Relaxed structures: MgSiO3

The amount of Sb in MgSiO3 was varied, by putting it in place of one Si atom in cells of 40 and 20 atoms. In each cell the atoms and the lattice relaxed.

Sb substituting for Si in MgSiO3 (C2/c), 12.5% Sb, spin-polarized, relaxed in r2SCAN:
40
Lattice="3.5561 -4.434 4.9676 3.603 4.4437 4.9418 -5.9088 -4.4841 5.1141" pbc="T T T"
Mg -0.284 -0.877 1.23
O 0.443 -0.81 3.146
Si 2.004 -0.782 3.582
Mg -0.789 -2.377 3.708
O 2.669 -2.049 4.291
O 2.219 0.48 4.652
O -2.499 -4.018 4.755
O -0.06 -2.288 5.552
O -0.171 0.787 5.689
O -4.896 -3.694 5.791
Si 1.404 0.794 6.09
Si -3.316 -3.691 6.178
Mg 3.297 -2.078 6.249
Si 0.469 -3.582 6.311
Mg -1.387 -0.905 6.267
O 2.035 -3.62 6.751
O 2.036 2.081 6.791
O -2.706 -2.384 6.854
O 1.654 -0.465 7.181
O -3.056 -4.95 7.269
O -0.471 -3.742 7.648
O -0.738 -6.769 8.04
O 4.315 0.624 7.982
O 3.971 -2.055 8.159
O -0.748 -0.838 8.224
Si 0.834 -0.809 8.6
Mg 2.736 -3.583 8.707
Mg -2.002 -2.37 8.753
Si 4.581 -0.782 8.886
Sb -0.357 -5.202 9.008
O 6.18 -0.815 9.204
O 1.536 -5.259 9.3
O 1.409 -2.124 9.3
O 3.786 -0.48 10.307
O -1.352 -2.481 10.703
O -1.237 -5.145 10.942
Mg 2.025 -2.179 11.183
Si -0.833 -3.696 11.609
O 0.781 -3.687 11.827
Mg 1.523 -3.666 13.754

Sb substituting for Si in MgSiO3 (C2/c), 12.5% Sb, spin-polarized, relaxed in PBEsol:
40
Lattice="3.5814 -4.4419 4.9778 3.6203 4.4598 4.9651 -5.8713 -4.4836 5.0752" pbc="T T T"
Mg -0.274 -0.872 1.232
O 0.463 -0.809 3.148
Si 2.033 -0.777 3.573
Mg -0.77 -2.401 3.714
O 2.708 -2.038 4.299
O 2.268 0.515 4.624
O -2.454 -3.999 4.698
O -0.034 -2.295 5.565
O -0.137 0.796 5.674
O -4.865 -3.681 5.754
Si -3.276 -3.682 6.134
Si 1.445 0.809 6.078
Si 0.486 -3.592 6.34
Mg 3.3 -2.055 6.272
Mg -1.35 -0.887 6.26
O 2.064 -3.631 6.766
O -2.671 -2.373 6.828
O 2.078 2.088 6.806
O -2.992 -4.964 7.207
O 1.704 -0.477 7.151
O -0.455 -3.741 7.698
O -0.668 -6.815 7.989
O 4.346 0.647 8.03
O 4.004 -2.047 8.177
O -0.713 -0.831 8.214
Si 0.877 -0.801 8.584
Mg 2.781 -3.589 8.714
Mg -1.967 -2.387 8.743
Si 4.613 -0.775 8.923
Sb -0.296 -5.263 9.013
O 6.218 -0.808 9.241
O 1.614 -5.266 9.297
O 1.458 -2.114 9.296
O 3.809 -0.488 10.36
O -1.284 -2.449 10.688
O -1.209 -5.113 10.93
Mg 2.088 -2.141 11.174
Si -0.771 -3.67 11.6
O 0.85 -3.679 11.816
Mg 1.59 -3.663 13.747

Sb substituting for Si in MgSiO3 (C2/c), 25% Sb, spin-polarized, relaxed in r2SCAN:
20
Lattice="1.1451 0.0007 -5.085 -4.7332 -4.5496 0.0674 -4.6784 4.4915 0.0787" pbc="T T T"
O -2.517 2.071 -4.459
O -7.259 0.744 -4.304
O -2.473 -0.625 -4.109
Si -5.683 0.762 -3.881
Mg -3.865 -2.215 -3.806
Mg -3.775 3.595 -3.781
Si -2.034 0.865 -3.526
O -0.422 0.813 -3.286
O -5.067 2.075 -3.211
O -5.436 -0.479 -2.764
O -2.813 0.892 -2.065
O -3.077 -2.447 -1.978
O -7.837 -0.863 -1.756
Mg -4.46 -3.741 -1.259
Si -6.268 -0.813 -1.336
Mg -4.336 2.138 -1.286
Sb -2.821 -0.846 -0.99
O -5.582 -2.092 -0.652
O -0.911 -0.83 -0.706
O -6.029 0.42 -0.234

Sb substituting for Si in MgSiO3 (C2/c), 25% Sb, spin-polarized, relaxed in PBEsol:
20
Lattice="1.1286 -0.0064 -5.0837 -4.7249 -4.5553 0.0476 -4.6798 4.5074 0.0695" pbc="T T T"
O -2.525 2.088 -4.452
O -7.271 0.755 -4.334
O -2.513 -0.618 -4.117
Si -5.688 0.775 -3.913
Mg -3.893 -2.204 -3.819
Mg -3.784 3.61 -3.784
Si -2.056 0.867 -3.52
O -0.435 0.805 -3.284
O -5.073 2.087 -3.224
O -5.425 -0.487 -2.808
O -3.069 -2.472 -2.011
O -2.835 0.884 -2.043
O -7.838 -0.863 -1.781
Si -6.261 -0.804 -1.37
Mg -4.46 -3.752 -1.277
Mg -4.353 2.127 -1.281
Sb -2.818 -0.878 -0.987
O -5.562 -2.08 -0.676
O -0.894 -0.836 -0.705
O -6.008 0.453 -0.279

Sb substituting for Si in MgSiO3 (C2/c), 25% Sb, spin-polarized, relaxed in HSE06:
20
Lattice="1.1881 0.0013 -5.0984 -4.7581 -4.5618 0.1025 -4.7088 4.5095 0.1111" pbc="T T T"
O -2.511 2.066 -4.461
O -7.277 0.749 -4.247
O -2.435 -0.63 -4.125
Mg -3.833 -2.243 -3.797
Si -5.704 0.767 -3.817
Mg -3.764 3.593 -3.769
Si -2.015 0.862 -3.534
O -0.404 0.826 -3.296
O -5.076 2.09 -3.18
O -5.471 -0.438 -2.671
O -2.804 0.881 -2.079
O -3.099 -2.423 -1.948
O -7.87 -0.86 -1.704
Si -6.305 -0.812 -1.266
Mg -4.327 2.169 -1.278
Mg -4.472 -3.737 -1.235
Sb -2.808 -0.827 -0.98
O -0.902 -0.832 -0.712
O -5.614 -2.102 -0.612
O -6.098 0.389 -0.136
